Relaxed structures: SiGe

The crystal structure of SiGe at 2 GPa was changed from wurtzite to zinc blende, I-4m2 or NiAs type. The composition was held, and the atoms and the lattice relaxed at 2 GPa within each structure's symmetry.

SiGe (P63mc), at 2 GPa, relaxed in PBEsol (GPAW):
{"group": "P6_3mc", "cell": {"a": 3.882, "c": 6.415}, "sites": [["Ge", "2b", "1/3", "2/3", 0.001], ["Si", "2b", "1/3", "2/3", 0.375]]}

SiGe (F-43m), at 2 GPa, relaxed in r2SCAN (VASP):
{"group": "F-43m", "cell": {"a": 5.502}, "sites": [["Ge", "4d", 0.25, 0.25, 0.75], ["Si", "4a", 0, 0, 0]]}

SiGe (I-4m2), at 2 GPa, relaxed in r2SCAN (VASP):
{"group": "I-4m2", "cell": {"a": 4.937, "c": 2.713}, "sites": [["Ge", "2a", 0, 0, 0], ["Si", "2c", 0, 0.5, 0.25]]}

SiGe (I-4m2), at 2 GPa, relaxed in PBEsol (GPAW):
{"group": "I-4m2", "cell": {"a": 4.933, "c": 2.69}, "sites": [["Ge", "2a", 0, 0, 0], ["Si", "2c", 0, 0.5, 0.25]]}

SiGe (P63/mmc), at 2 GPa, relaxed in r2SCAN (VASP):
{"group": "P6_3/mmc", "cell": {"a": 3.739, "c": 5.733}, "sites": [["Ge", "2c", "1/3", "2/3", 0.25], ["Si", "2a", 0, 0, 0]]}

SiGe (P63/mmc), at 2 GPa, relaxed in PBEsol (GPAW):
{"group": "P6_3/mmc", "cell": {"a": 3.732, "c": 5.745}, "sites": [["Ge", "2c", "1/3", "2/3", 0.25], ["Si", "2a", 0, 0, 0]]}
